Relaxed structures: Pb6S2Se3Te

One point defect at a time was put into Pb6S2Se3Te: Te-on-S antisite; Se vacancy (site 1 of 2). The perfect cell has 48 atoms. Its lattice was held, and the atoms relaxed.

A neutral Te-on-S antisite in Pb6S2Se3Te (P-3m1), 48-atom cell, relaxed in HSE06:
{"group": "P3m1", "cell": {"a": 8.709, "c": 21.358}, "sites": [["Pb", "1a", 0, 0, 0.0947], ["Pb", "1a", 0, 0, 0.5843], ["Pb", "1b", "1/3", "2/3", 0.261], ["Pb", "1b", "1/3", "2/3", 0.7397], ["Pb", "1c", "2/3", "1/3", 0.4167], ["Pb", "1c", "2/3", "1/3", 0.9067], ["Pb", "3d", 0.004, 0.502, 0.0909], ["Pb", "3d", 0.1664, 0.3327, 0.905], ["Pb", "3d", 0.1739, 0.3478, 0.4204], ["Pb", "3d", 0.3321, 0.166, 0.7398], ["Pb", "3d", 0.3477, 0.1739, 0.2563], ["Pb", "3d", 0.5021, 0.0042, 0.5863], ["S", "1c", "2/3", "1/3", 0.6639], ["S", "3d", 0.001, 0.5005, 0.3384], ["S", "3d", 0.1656, 0.3313, 0.6628], ["Se", "1a", 0, 0, 0.823], ["Se", "1b", "1/3", "2/3", 0.5076], ["Se", "1c", "2/3", "1/3", 0.1686], ["Se", "3d", 0.0005, 0.5002, 0.8232], ["Se", "3d", 0.1668, 0.3337, 0.1761], ["Se", "3d", 0.3351, 0.1675, 0.501], ["Te", "1a", 0, 0, 0.3381], ["Te", "1b", "1/3", "2/3", 0.997], ["Te", "3d", 0.3322, 0.1661, 0.9992]]}

A neutral Te-on-S antisite in Pb6S2Se3Te (P-3m1), 48-atom cell, relaxed in PBEsol:
{"group": "P3m1", "cell": {"a": 8.611, "c": 21.108}, "sites": [["Pb", "1a", 0, 0, 0.095], ["Pb", "1a", 0, 0, 0.5842], ["Pb", "1b", "1/3", "2/3", 0.2616], ["Pb", "1b", "1/3", "2/3", 0.7389], ["Pb", "1c", "2/3", "1/3", 0.4166], ["Pb", "1c", "2/3", "1/3", 0.9061], ["Pb", "3d", 0.0054, 0.5027, 0.0914], ["Pb", "3d", 0.166, 0.3321, 0.9046], ["Pb", "3d", 0.1742, 0.3484, 0.4207], ["Pb", "3d", 0.3322, 0.1661, 0.7393], ["Pb", "3d", 0.3495, 0.1747, 0.2568], ["Pb", "3d", 0.5023, 0.0046, 0.5865], ["S", "1c", "2/3", "1/3", 0.664], ["S", "3d", 0.0009, 0.5005, 0.3386], ["S", "3d", 0.1657, 0.3314, 0.6625], ["Se", "1a", 0, 0, 0.8224], ["Se", "1b", "1/3", "2/3", 0.5083], ["Se", "1c", "2/3", "1/3", 0.1678], ["Se", "3d", 0.0004, 0.5002, 0.8227], ["Se", "3d", 0.1668, 0.3336, 0.1768], ["Se", "3d", 0.3349, 0.1675, 0.5009], ["Te", "1a", 0, 0, 0.3379], ["Te", "1b", "1/3", "2/3", 0.9964], ["Te", "3d", 0.3323, 0.1661, 0.9993]]}

A neutral Te-on-S antisite in Pb6S2Se3Te (P-3m1), 48-atom cell, relaxed in r2SCAN:
{"group": "P3m1", "cell": {"a": 8.723, "c": 21.364}, "sites": [["Pb", "1a", 0, 0, 0.0948], ["Pb", "1a", 0, 0, 0.5842], ["Pb", "1b", "1/3", "2/3", 0.2611], ["Pb", "1b", "1/3", "2/3", 0.7393], ["Pb", "1c", "2/3", "1/3", 0.4167], ["Pb", "1c", "2/3", "1/3", 0.9063], ["Pb", "3d", 0.0042, 0.5021, 0.0911], ["Pb", "3d", 0.1663, 0.3326, 0.9048], ["Pb", "3d", 0.174, 0.348, 0.4206], ["Pb", "3d", 0.3321, 0.166, 0.7397], ["Pb", "3d", 0.3481, 0.174, 0.2565], ["Pb", "3d", 0.5022, 0.0043, 0.5864], ["S", "1c", "2/3", "1/3", 0.6639], ["S", "3d", 0.0009, 0.5005, 0.3386], ["S", "3d", 0.1656, 0.3313, 0.6626], ["Se", "1a", 0, 0, 0.8227], ["Se", "1b", "1/3", "2/3", 0.5079], ["Se", "1c", "2/3", "1/3", 0.1686], ["Se", "3d", 0.0005, 0.5003, 0.8228], ["Se", "3d", 0.1669, 0.3338, 0.1764], ["Se", "3d", 0.3352, 0.1676, 0.5011], ["Te", "1a", 0, 0, 0.3382], ["Te", "1b", "1/3", "2/3", 0.9969], ["Te", "3d", 0.3323, 0.1661, 0.9992]]}

A neutral Se vacancy (site 1 of 2) in Pb6S2Se3Te (P-3m1), 48-atom cell, relaxed in HSE06:
{"group": "P3m1", "cell": {"a": 8.709, "c": 21.358}, "sites": [["Pb", "1a", 0, 0, 0.417], ["Pb", "1a", 0, 0, 0.9088], ["Pb", "1b", "1/3", "2/3", 0.0962], ["Pb", "1b", "1/3", "2/3", 0.5841], ["Pb", "1c", "2/3", "1/3", 0.2588], ["Pb", "1c", "2/3", "1/3", 0.7403], ["Pb", "3d", 0.0063, 0.5032, 0.906], ["Pb", "3d", 0.0174, 0.5087, 0.4128], ["Pb", "3d", 0.1461, 0.2921, 0.2564], ["Pb", "3d", 0.1625, 0.325, 0.7385], ["Pb", "3d", 0.3383, 0.1691, 0.0959], ["Pb", "3d", 0.3446, 0.1723, 0.5823], ["S", "1a", 0, 0, 0.6667], ["S", "1b", "1/3", "2/3", 0.3423], ["S", "3d", 0.3199, 0.16, 0.3355], ["S", "3d", 0.5017, 0.0034, 0.6617], ["Se", "1b", "1/3", "2/3", 0.827], ["Se", "1c", "2/3", "1/3", 0.5037], ["Se", "3d", 0.1695, 0.3391, 0.4987], ["Se", "3d", 0.3321, 0.166, 0.8244], ["Se", "3d", 0.5031, 0.0062, 0.1766], ["Te", "1c", "2/3", "1/3", 0.0072], ["Te", "3d", 0.1678, 0.3356, 0.0013]]}

A neutral Se vacancy (site 1 of 2) in Pb6S2Se3Te (P-3m1), 48-atom cell, relaxed in PBEsol:
{"group": "P3m1", "cell": {"a": 8.611, "c": 21.108}, "sites": [["Pb", "1a", 0, 0, 0.2609], ["Pb", "1a", 0, 0, 0.7385], ["Pb", "1b", "1/3", "2/3", 0.4156], ["Pb", "1b", "1/3", "2/3", 0.9063], ["Pb", "1c", "2/3", "1/3", 0.095], ["Pb", "1c", "2/3", "1/3", 0.5832], ["Pb", "3d", 0.0005, 0.5003, 0.7383], ["Pb", "3d", 0.0045, 0.5023, 0.2596], ["Pb", "3d", "1/6", "1/3", 0.5832], ["Pb", "3d", 0.1711, 0.3422, 0.0966], ["Pb", "3d", 0.3323, 0.1662, 0.9059], ["Pb", "3d", 0.333, 0.1665, 0.4147], ["S", "1b", "1/3", "2/3", 0.6616], ["S", "1c", "2/3", "1/3", 0.3293], ["S", "3d", 0.1671, 0.3341, 0.3379], ["S", "3d", 0.3336, 0.1668, 0.6618], ["Se", "1a", 0, 0, 0.4978], ["Se", "1c", "2/3", "1/3", 0.8256], ["Se", "3d", 0.1665, 0.333, 0.8237], ["Se", "3d", 0.3322, 0.1661, 0.1774], ["Se", "3d", 0.5004, 0.0008, 0.4992], ["Te", "1a", 0, 0, 0.011], ["Te", "3d", 0.5003, 0.0006, 0.0011]]}

A neutral Se vacancy (site 1 of 2) in Pb6S2Se3Te (P-3m1), 48-atom cell, relaxed in r2SCAN:
{"group": "P3m1", "cell": {"a": 8.723, "c": 21.364}, "sites": [["Pb", "1a", 0, 0, 0.4169], ["Pb", "1a", 0, 0, 0.908], ["Pb", "1b", "1/3", "2/3", 0.0962], ["Pb", "1b", "1/3", "2/3", 0.5836], ["Pb", "1c", "2/3", "1/3", 0.2595], ["Pb", "1c", "2/3", "1/3", 0.7396], ["Pb", "3d", 0.0047, 0.5023, 0.9059], ["Pb", "3d", 0.015, 0.5075, 0.4121], ["Pb", "3d", 0.1481, 0.2962, 0.2563], ["Pb", "3d", 0.1634, 0.3268, 0.7379], ["Pb", "3d", 0.3354, 0.1677, 0.0964], ["Pb", "3d", 0.3426, 0.1713, 0.5817], ["S", "1a", 0, 0, 0.6658], ["S", "1b", "1/3", "2/3", 0.3408], ["S", "3d", 0.3217, 0.1609, 0.3364], ["S", "3d", 0.5014, 0.0029, 0.662], ["Se", "1b", "1/3", "2/3", 0.8267], ["Se", "1c", "2/3", "1/3", 0.5028], ["Se", "3d", 0.1694, 0.3387, 0.499], ["Se", "3d", 0.3323, 0.1661, 0.8245], ["Se", "3d", 0.5024, 0.0048, 0.1778], ["Te", "1c", "2/3", "1/3", 0.0079], ["Te", "3d", 0.1675, 0.3351, 0.0018]]}
